Hexagonal Pd3Ru3GeSi2 from first principles

This crystal was modelled from Pd3Ni3GeSi2 (P-6; itself made from PdNiSi by substitution) by replacing Ni by Ru.

Structure relaxed by PBEsol in the program GPAW. Relaxed separately: the machine-learned potential MACE-MPA-0.

Computing times, on virtual CPUs of a shared server
Method | k-points | One run
PBEsol (GPAW) | 6×6×9 | 2.3 min on 8 CPUs
MACE-MPA-0 | n/a | under 1 s on 1 CPU
One run is the wall time to compute the 9-atom cell from scratch, at fixed geometry with those k-points, plus any analysis of its bands, orbitals and charges, which differs between methods.

The density of states is a broadened average over interpolated bands, and can be 20% or more from the value at the Fermi level itself. The spins were started parallel, and another order may lie lower.

Property | Method and value
Formation energy (eV/atom) | PBEsol gives −0.356, MACE-MPA-0 gives −0.406
Spin moment per atom (μB) | PBEsol gives 0.03
Volume per atom (Å³) | PBEsol gives 14.04, MACE-MPA-0 gives 14.25
Bulk modulus (GPa) | MACE-MPA-0 gives 186
Density of states at E_F (states/eV per atom) | PBEsol gives 0.95

It has no band gap in PBEsol, and the states at the Fermi level are mainly Ru d and Pd d.

At 0 K, MACE-MPA-0 finds it unstable, with imaginary vibration in a supercell of 72 atoms (down to 39i cm⁻¹).

The crystal is hexagonal (P-6). Its primitive cell in extended XYZ format, in Å:
9
Lattice="-3.1644 -5.4809 0 6.3287 0 0 0 0 3.6422" pbc="T T T"
Si 3.164 -1.827 0
Si 0 -3.654 1.821
Ru -0.794 -2.246 0
Ru -0.822 -5.046 0
Ru 1.617 -3.67 0
Ge 0 0 0
Pd 4.3 -0.425 1.821
Pd 1.383 -1.545 1.821
Pd 3.811 -3.511 1.821